Relaxed structures: Pb3SeTe2

In Pb3SeTe2, every Pb atom was replaced by Ge, Cd or Sn. Each began in the structure of Pb3SeTe2, and the atoms and the lattice relaxed within its symmetry.

Cd3SeTe2 (Immm), unstable to distortion according to a learned potential, relaxed in r2SCAN:
{"group": "Immm", "cell": {"a": 4.179, "b": 5.974, "c": 12.697}, "sites": [["Cd", "2a", 0, 0, 0], ["Cd", "4i", 0, 0, 0.3479], ["Se", "2d", 0, 0.5, 0], ["Te", "4j", 0, 0.5, 0.3323]]}
